Relaxed structures: TiO2

Films of TiO2 with (001) faces were cut to different thicknesses. Each has the bulk's composition, and bare surfaces. The in-plane lattice was held at the bulk's, and all atoms relaxed.

The (001) surface of TiO2 (Pbcn), 12.2 Å film, relaxed in PBEsol (VASP):
30
Lattice="4.5412 0 0 0 5.4978 0 0 0 24.4201" pbc="T T F"
O 3.339 0.513 6.545
O 3.473 3.262 6.545
Ti 2.499 1.891 7.366
Ti 4.313 4.64 7.366
O 0.98 0.714 8.076
O 1.29 3.463 8.076
O 3.31 2.069 8.984
O 3.502 4.818 8.984
Ti 0.098 0.912 9.738
Ti 2.172 3.661 9.738
O 1.233 2.123 10.583
O 1.038 4.872 10.583
O 3.508 0.677 11.381
O 3.304 3.426 11.381
Ti 2.271 1.782 12.21
Ti 0 4.531 12.21
O 1.033 0.677 13.039
O 1.237 3.426 13.039
O 3.308 2.123 13.838
O 3.503 4.872 13.838
Ti 4.443 0.912 14.682
Ti 2.369 3.661 14.682
O 1.231 2.069 15.436
O 1.04 4.818 15.436
O 3.561 0.714 16.344
O 3.251 3.463 16.344
Ti 2.043 1.891 17.054
Ti 0.228 4.64 17.054
O 1.202 0.513 17.875
O 1.068 3.262 17.875
